Relaxed structures: ZnO

The crystal structure of ZnO was changed from wurtzite to zinc blende or rocksalt. The composition was held, and the atoms and the lattice relaxed within each structure's symmetry.

ZnO (P63mc), relaxed in revTPSS (VASP):
{"group": "P6_3mc", "cell": {"a": 3.253, "c": 5.222}, "sites": [["O", "2b", "1/3", "2/3", 0.3805], ["Zn", "2b", "1/3", "2/3", 0.9998]]}

ZnO (F-43m), relaxed in revTPSS (VASP):
{"group": "F-43m", "cell": {"a": 4.572}, "sites": [["O", "4d", 0.25, 0.25, 0.75], ["Zn", "4a", 0, 0, 0]]}
